Relaxed structures: RhAl

Hydrostatic pressure was applied to RhAl. The atoms and the lattice relaxed at each pressure.

RhAl (Pm-3m), at 1.5 GPa, relaxed in AM05 (VASP):
{"group": "Pm-3m", "cell": {"a": 2.963}, "sites": [["Al", "1a", 0, 0, 0], ["Rh", "1b", 0.5, 0.5, 0.5]]}

RhAl (Pm-3m), at 1.5 GPa, relaxed in rev-vdW-DF2 (CP2K):
{"group": "Pm-3m", "cell": {"a": 2.989}, "sites": [["Al", "1a", 0, 0, 0], ["Rh", "1b", 0.5, 0.5, 0.5]]}

RhAl (Pm-3m), at 3 GPa, relaxed in AM05 (VASP):
{"group": "Pm-3m", "cell": {"a": 2.956}, "sites": [["Al", "1a", 0, 0, 0], ["Rh", "1b", 0.5, 0.5, 0.5]]}

RhAl (Pm-3m), at 3 GPa, relaxed in rev-vdW-DF2 (CP2K):
{"group": "Pm-3m", "cell": {"a": 2.982}, "sites": [["Al", "1a", 0, 0, 0], ["Rh", "1b", 0.5, 0.5, 0.5]]}

RhAl (Pm-3m), at 4.5 GPa, relaxed in PBEsol (our DFT code):
{"group": "Pm-3m", "cell": {"a": 2.952}, "sites": [["Al", "1a", 0, 0, 0], ["Rh", "1b", 0.5, 0.5, 0.5]]}

RhAl (Pm-3m), at 4.5 GPa, relaxed in AM05 (VASP):
{"group": "Pm-3m", "cell": {"a": 2.95}, "sites": [["Al", "1a", 0, 0, 0], ["Rh", "1b", 0.5, 0.5, 0.5]]}

RhAl (Pm-3m), at 4.5 GPa, relaxed in r2SCAN (our DFT code):
{"group": "Pm-3m", "cell": {"a": 2.958}, "sites": [["Al", "1a", 0, 0, 0], ["Rh", "1b", 0.5, 0.5, 0.5]]}

RhAl (Pm-3m), at 4.5 GPa, relaxed in rev-vdW-DF2 (CP2K):
{"group": "Pm-3m", "cell": {"a": 2.975}, "sites": [["Al", "1a", 0, 0, 0], ["Rh", "1b", 0.5, 0.5, 0.5]]}

RhAl (Pm-3m), at 6 GPa, relaxed in AM05 (VASP):
{"group": "Pm-3m", "cell": {"a": 2.943}, "sites": [["Al", "1a", 0, 0, 0], ["Rh", "1b", 0.5, 0.5, 0.5]]}

RhAl (Pm-3m), at 6 GPa, relaxed in rev-vdW-DF2 (CP2K):
{"group": "Pm-3m", "cell": {"a": 2.968}, "sites": [["Al", "1a", 0, 0, 0], ["Rh", "1b", 0.5, 0.5, 0.5]]}
